Relaxed structures: TiVZn6

In TiVZn6, a fraction x of the Ti atoms was replaced by Hf. Every composition used one cell of 16 atoms with 2 of these sites, and the atoms and the lattice relaxed.

HfVZn6 (P4/mmm), relaxed in PBE (Quantum ESPRESSO):
{"group": "P4/mmm", "cell": {"a": 3.939, "c": 7.82}, "sites": [["Hf", "1a", 0, 0, 0], ["V", "1b", 0, 0, 0.5], ["Zn", "1c", 0.5, 0.5, 0], ["Zn", "1d", 0.5, 0.5, 0.5], ["Zn", "4i", 0, 0.5, 0.2644]]}
